Relaxed structures: Ge3Si3N8

In Ge3Si3N8, one Ge atom in 6 (6-fold site) was replaced by B or In. All runs used one cell of 28 atoms, in which the atoms and the lattice relaxed.

B substituting for Ge (6-fold site) in Ge3Si3N8 (R-3m), 1 in 6, spin-polarized, relaxed in PBEsol (VASP):
{"group": "C2", "cell": {"a": 9.636, "b": 5.668, "c": 9.564, "beta": 108.13}, "sites": [["B", "2b", 0, 0.1589, 0.5], ["Ge", "2a", 0, 0.7444, 0], ["Ge", "4c", 0.1862, 0.2513, 0.0643], ["Ge", "4c", 0.2019, 0.7563, 0.5623], ["N", "4c", 0.0889, 0.2532, 0.3848], ["N", "4c", 0.1113, 0.7524, 0.8636], ["N", "4c", 0.1139, 0.7523, 0.3596], ["N", "4c", 0.1187, 0.9846, 0.1363], ["N", "4c", 0.1207, 0.0255, 0.6226], ["N", "4c", 0.1218, 0.2512, 0.8566], ["N", "4c", 0.1226, 0.5152, 0.1433], ["N", "4c", 0.1441, 0.5034, 0.6464], ["Si", "4c", 0.0058, 0.0034, 0.7484], ["Si", "4c", 0.0064, 0.5021, 0.7393], ["Si", "4c", 0.248, 0.7555, 0.2555]]}

In substituting for Ge (6-fold site) in Ge3Si3N8 (R-3m), 1 in 6, relaxed in PBEsol (VASP):
{"group": "R-3m", "cell": {"a": 5.676, "c": 28.21}, "sites": [["Ge", "3a", 0, 0, 0], ["Ge", "6c", 0, 0, 0.1897], ["Ge", "6c", 0, 0, 0.3117], ["In", "3b", 0, 0, 0.5], ["N", "6c", 0, 0, 0.1197], ["N", "6c", 0, 0, 0.3794], ["N", "18h", 0.0112, 0.5056, 0.1165], ["N", "18h", 0.0277, 0.5139, 0.6223], ["Si", "18h", 0.0012, 0.5006, 0.7487]]}
